Relaxed structures: Pb7S6Se

One point defect at a time was put into Pb7S6Se: S vacancy; Pb vacancy (next to 6 S). The perfect cell has 28 atoms. Its lattice was held, and the atoms relaxed.

Pb7S6Se (R-3), relaxed in r2SCAN+rVV10:
{"group": "R-3", "cell": {"a": 11.167, "c": 10.347}, "sites": [["Pb", "3a", 0, 0, 0], ["Pb", "18f", 0.0474, 0.2418, 0.6698], ["S", "18f", 0.0489, 0.2368, 0.1684], ["Se", "3b", 0, 0, 0.5]]}

A neutral S vacancy in Pb7S6Se (R-3), 28-atom cell, relaxed in r2SCAN:
27
Lattice="0 6.4835 6.9372 5.6148 3.2417 -6.9372 -5.6148 3.2417 -6.9372" pbc="T T T"
Se -0.018 6.443 -8.673
Pb -5.589 3.252 -6.939
Pb 1.637 4.583 -6.901
Pb -2.454 6.007 -6.908
Pb 0.82 8.824 -6.914
S -1.643 8.238 -5.259
S 3.315 2.774 -5.233
S -0.73 4.112 -5.167
S 2.384 6.954 -5.212
S -4.801 5.603 -5.137
S 1.538 11.123 -5.146
Pb -3.171 3.7 -3.498
Pb 4.016 5.147 -3.497
Pb 0.004 6.464 -3.469
Pb -0.854 10.592 -3.492
Pb 0.844 2.337 -3.427
Pb -3.994 7.888 -3.432
Pb 3.157 9.274 -3.435
S -1.557 1.83 -1.751
S 1.617 4.625 -1.705
S -2.405 6.039 -1.715
S 4.849 7.445 -1.74
S 0.746 8.788 -1.717
Pb -1.672 8.407 -0.086
Pb -0.828 4.154 -0.038
Pb 2.446 6.945 -0.044
Se -0.043 6.549 1.698

A neutral S vacancy in Pb7S6Se (R-3), 28-atom cell, relaxed in PBEsol:
27
Lattice="0 6.4064 6.8534 5.5481 3.2032 -6.8534 -5.5481 3.2032 -6.8534" pbc="T T T"
Se -0.02 6.363 -8.568
Pb -5.513 3.224 -6.85
Pb 1.632 4.529 -6.824
Pb -2.42 5.909 -6.825
Pb 0.804 8.717 -6.834
S 3.281 2.736 -5.169
S 2.357 6.875 -5.152
S -1.628 8.136 -5.202
S -0.722 4.055 -5.104
S -4.74 5.546 -5.073
S 1.515 10.994 -5.08
Pb -0.844 10.447 -3.454
Pb 0.85 2.315 -3.391
Pb -3.127 3.661 -3.441
Pb 3.96 5.088 -3.445
Pb 0.006 6.385 -3.419
Pb -3.95 7.794 -3.403
Pb 3.112 9.156 -3.389
S -1.539 1.807 -1.726
S 1.603 4.568 -1.689
S -2.38 5.973 -1.699
S 4.796 7.361 -1.722
S 0.733 8.685 -1.697
Pb -1.674 8.315 -0.072
Pb -0.819 4.104 -0.036
Pb 2.421 6.867 -0.045
Se -0.051 6.486 1.665

A neutral S vacancy in Pb7S6Se (R-3), 28-atom cell, relaxed in r2SCAN+rVV10:
27
Lattice="0 6.4474 6.8979 5.5836 3.2237 -6.8979 -5.5836 3.2237 -6.8979" pbc="T T T"
Se -0.018 6.404 -8.625
Pb -5.541 3.244 -6.906
Pb 1.634 4.555 -6.864
Pb -2.44 5.947 -6.876
Pb 0.809 8.774 -6.876
S 3.302 2.758 -5.202
S 2.371 6.918 -5.184
S -1.637 8.188 -5.232
S -0.725 4.085 -5.14
S -4.773 5.579 -5.108
S 1.525 11.062 -5.116
Pb -3.149 3.682 -3.472
Pb 3.993 5.12 -3.475
Pb -0.868 10.521 -3.465
Pb 0.864 2.311 -3.397
Pb 0.003 6.423 -3.448
Pb -3.969 7.861 -3.411
Pb 3.132 9.222 -3.416
S -1.546 1.821 -1.741
S 1.61 4.598 -1.696
S -2.396 6.009 -1.708
S 4.824 7.408 -1.732
S 0.739 8.739 -1.706
Pb -1.681 8.371 -0.083
Pb -0.822 4.132 -0.035
Pb 2.434 6.908 -0.045
Se -0.048 6.523 1.684

A neutral Pb vacancy (next to 6 S) in Pb7S6Se (R-3), 28-atom cell, relaxed in r2SCAN:
{"group": "R-3", "cell": {"a": 11.23, "c": 20.812}, "sites": [["Pb", "3b", 0, 0, 0.5], ["Pb", "18f", 0.0416, 0.2369, 0.1637], ["Pb", "18f", 0.0533, 0.248, 0.6649], ["S", "18f", 0.0434, 0.2355, 0.4165], ["S", "18f", 0.0589, 0.255, 0.9137], ["Se", "6c", 0, 0, 0.2531]]}

A neutral Pb vacancy (next to 6 S) in Pb7S6Se (R-3), 28-atom cell, relaxed in PBEsol:
{"group": "R-3", "cell": {"a": 11.096, "c": 20.56}, "sites": [["Pb", "3b", 0, 0, 0.5], ["Pb", "18f", 0.043, 0.2374, 0.1636], ["Pb", "18f", 0.0537, 0.2492, 0.6647], ["S", "18f", 0.0469, 0.236, 0.4157], ["S", "18f", 0.0549, 0.2502, 0.9138], ["Se", "6c", 0, 0, 0.2516]]}

A neutral Pb vacancy (next to 6 S) in Pb7S6Se (R-3), 28-atom cell, relaxed in r2SCAN+rVV10:
{"group": "R-3", "cell": {"a": 11.167, "c": 20.694}, "sites": [["Pb", "3b", 0, 0, 0.5], ["Pb", "18f", 0.0422, 0.2371, 0.1637], ["Pb", "18f", 0.0542, 0.2495, 0.6647], ["S", "18f", 0.0461, 0.236, 0.4158], ["S", "18f", 0.0552, 0.2495, 0.9141], ["Se", "6c", 0, 0, 0.2518]]}
